Trigonal La2IrAg from first principles

La2IrAg was modelled from La2NiAg (R3m) by replacing Ni by Ir.

Method
r2SCAN: meta-GGA DFT (our DFT code), gave the structure
PBEsol: plane-wave DFT (our DFT code), relaxed for itself
PET-OMat-S: machine-learned potential, relaxed for itself
r2SCAN+rVV10: meta-GGA DFT (our DFT code), relaxed for itself

Computing times, on virtual CPUs of a shared AMD EPYC server
Method | k-points | One run
r2SCAN (our DFT code) | 11×11×11 | 1.7 min on 1 CPU
r2SCAN (VASP) | 11×11×11 | not given
PBEsol (our DFT code) | 11×11×11 | 76 s on 1 CPU
mBEEF (VASP) | 11×11×11 | not given
r2SCAN+rVV10 (our DFT code) | 11×11×11 | 70 s on 1 CPU
HSE06 (our DFT code) | 10×10×10 | 2.1 min on 12 CPUs
PET-OMat-S | n/a | under 1 s on 1 CPU
One run is the wall time to compute the 4-atom cell from scratch, at fixed geometry with those k-points, plus any analysis of its bands, orbitals and charges, which differs between methods.

Structure
The crystal is trigonal, R3m (No. 160, hexagonal axes), with a = 4.236 Å, c = 22.458 Å. Its sites are Ir 3a (0, 0, 0.4043); Ag 3a (0, 0, 0.5686); La 3a (0, 0, 0.0016), 3a (0, 0, 0.8053).

Properties
Formation energy (eV/atom): r2SCAN gives −0.548, PBEsol gives −0.411, PET-OMat-S gives −0.528, r2SCAN+rVV10 gives −0.491
Volume per atom (Å³): r2SCAN gives 29.08, PBEsol gives 27.84, PET-OMat-S gives 29.53, r2SCAN+rVV10 gives 28.48
Bulk modulus (GPa): PBEsol gives 57, PET-OMat-S gives 46
Shear modulus (GPa): PBEsol gives 20, PET-OMat-S gives 19
Debye temperature from elasticity (K): PBEsol gives 167, PET-OMat-S gives 167
Highest TO phonon at Γ (cm⁻¹): PBEsol gives 143, PET-OMat-S gives 139

It has no band gap in r2SCAN. It has none in HSE06 either.

Stability
At 0 K, PBEsol finds no imaginary vibration at the zone centre.